Magnetic moments of CoNiGeO4 (C2/m)

The starting structure is that of Co2SiO4 (Imma), with the Co on one of its sites replaced by Ni, and Si replaced by Ge.

VASP relaxed the atoms and the lattice in PBE+U, with PBE PAW potentials (O, Co, Ni_pv, Ge_d), a 520 eV cutoff, Gaussian smearing of 0.05 eV, U = 3.32 eV on Co d, U = 6.2 eV on Ni d and 5×5×5 k-points along the computed cell's own vectors. The spins are collinear and spin–orbit coupling is left out, so no moment has an orbital part. An atom's moment is the part within a sphere round it, so the atoms' moments needn't add up to the cell's. In a test, such moments on V to Ni lay typically 0.2 to 0.4 μB from measured ordered moments. In a test, a search of spin orders like the one below ended with antiparallel spins for three in four known antiferromagnets, and with parallel ones for seven in eight ferromagnets.

Computing times, on virtual CPUs of a shared server
Method | k-points | Work | Runs | Total CPU time
PBE+U (VASP) | 5×5×5 | 1 cell of 28 atoms, relaxed | 6 | 34 h
A total includes any relaxation, mostly from another method's geometry, and further runs for band edges, spin states, other properties or references, whose cells and meshes can differ.

The relaxed crystal lies within 0.1 Å of the higher symmetry Imma. In a test of crystals so near a higher symmetry, about one in twenty had stopped over 1 meV per atom short of its minimum. The PBE+U formation energy is against the pure elements, each relaxed by the same method but with no U on Co or Ni. It includes the fitted corrections of Wang et al. (2021) that the Materials Project uses: −0.687 eV for each O, −1.638 eV for each Co and −2.541 eV for each Ni. In a test on known compounds, such values lay typically 0.05 eV per atom from measured enthalpies, and over 0.18 in one case of ten. It doesn't show whether the crystal is stable against other compounds.

The crystal is monoclinic (C2/m). Its 28-atom cell in POSCAR format:
CoNiGeO4
1.0
-2.9605 5.9503 4.2257
2.9534 -5.9503 4.2209
2.9605 5.9503 -4.2257
O Co Ni Ge
16 4 4 4
Direct
0.8773 0.749 0.6247
0.1228 0.7509 0.8735
0.6226 0.2491 0.8718
0.3757 0.251 0.6283
0.1227 0.251 0.3753
0.8772 0.2491 0.1265
0.3774 0.7509 0.1282
0.6243 0.749 0.3717
0.7496 0.7507 0.9994
0.2504 0.2493 0.0006
0.2512 0.7507 0.501
0.7488 0.2493 0.499
0.9724 0.2226 0.7501
0.0276 0.7774 0.2499
0.4805 0.7308 0.7503
0.5195 0.2692 0.2497
0.2705 0.0212 0.2507
0.7295 0.9788 0.7493
0 0 0
0.5 0 0.5
0.8782 0.5 0.8782
0.122 0 0.622
0.1218 0.5 0.1218
0.878 0 0.378
0.5002 0.3821 0.1168
0.4998 0.6179 0.8832
0.7653 0.3821 0.382
0.2347 0.6179 0.618

Spin moments in μB, in the same order of atoms:
PBE+U: −0.03 0.02 0.02 −0.03 −0.03 0.02 0.02 −0.03 −0.02 −0.02 −0.02 −0.02 0.05 0.05 0.02 0.02 2.72 2.72 −2.72 −2.72 1.78 −1.78 1.78 −1.78 0.00 0.00 0.00 0.00

Net spin moment of the 28-atom cell: PBE+U gives 0.00 μB
Formation energy: PBE+U gives −1.660 eV/atom
Volume: PBE+U gives 10.62 Å³ per atom

In PBE+U the state given has antiparallel spins that cancel, and a gap at the computed k-points. Its spins started with sizes of 4 μB on Co and 3 μB on Ni. The crystal was first relaxed from a start with parallel spins, and two other patterns of signs were then tried at that geometry. The lower lay 32 meV per atom of Co or Ni below the first state, so it was relaxed in its turn and is the one given. The first had parallel spins, with a net moment of 20.00 μB for this cell. An order that wasn't tried may lie lower. The relaxation kept the symmetry of the atoms and their starting spins. Any distortions of under 0.02 Å were then averaged out. The crystal started in the space group Imma and ended in C2/m. That change may belong to this one state at 0 K, and need not be seen in a sample.